Relaxed structures: LaPt2GeSi

In LaPt2GeSi, every Si atom was replaced by Ga, As, Sn or Pb. Each began in the structure of LaPt2GeSi, and the atoms and the lattice relaxed within its symmetry.

LaPt2GeGa (Pmm2), held on the lattice of LaPt2GeSi, relaxed in PBEsol (VASP):
{"group": "Pmm2", "cell": {"a": 4.315, "b": 4.319, "c": 9.899}, "sites": [["Ga", "1c", 0.5, 0, 0.1287], ["Ga", "1d", 0.5, 0.5, 0.5006], ["Ge", "1a", 0, 0, 0.5006], ["Ge", "1b", 0, 0.5, 0.8708], ["La", "1b", 0, 0.5, 0.2554], ["La", "1c", 0.5, 0, 0.7465], ["Pt", "1a", 0, 0, 0.9967], ["Pt", "1b", 0, 0.5, 0.627], ["Pt", "1c", 0.5, 0, 0.3746], ["Pt", "1d", 0.5, 0.5, 0.999]]}
